Trigonal Ag2RhBr6 from first principles

The starting structure is a calculated one, made by putting other elements into a structure from the Materials Project or the Crystallography Open Database and relaxing it with the learned potential PET-OMat.

How was it computed?
r2SCAN+D3(BJ): meta-GGA DFT (our DFT code), gave the structure
rVV10: plane-wave DFT (our DFT code), relaxed for itself

Computing times, on virtual CPUs of a shared AMD EPYC server
Method | k-points | One run
r2SCAN+D3(BJ) (our DFT code) | 6×6×6 | 58 s on 1 CPU
r2SCAN+D3(BJ) (VASP) | 6×6×6 | not given
rVV10 (our DFT code) | 6×6×6 | 42 s on 1 CPU
mBEEF (VASP) | 6×6×6 | not given
r2SCAN+rVV10 (VASP) | 6×6×6 | not given
HSE06+D3(BJ) (our DFT code) | 6×6×6 | 68 s on 8 CPUs
One run is the wall time to compute the 9-atom cell from scratch, at fixed geometry with those k-points, plus any analysis of its bands, orbitals and charges, which differs between methods.

The formation energy's elemental references include the Br2 molecule. The density of states is a broadened average over interpolated bands, and can be 20% or more from the value at the Fermi level itself.

Where are the atoms?
Trigonal, P-31m (No. 162), with a = 6.779 Å, c = 6.023 Å
Br 6k (0, 0.2981, 0.241)
Rh 1a (0, 0, 0)
Ag 2c (1/3, 2/3, 0)

What is known of its stability?
At 0 K, rVV10 finds almost no stiffness against one strain.

What does the calculation predict?
Formation energy (eV/atom): r2SCAN+D3(BJ) gives −0.614, rVV10 gives −0.606
Volume per atom (Å³): r2SCAN+D3(BJ) gives 26.63, rVV10 gives 27.21
Density of states at E_F (states/eV per atom): r2SCAN+D3(BJ) gives 0.94, rVV10 gives 0.93
Highest phonon at Γ (cm⁻¹): rVV10 gives 226

It has no band gap in r2SCAN+D3(BJ), and the states at the Fermi level are mainly Br p and Ag d. It has none in HSE06+D3(BJ) either.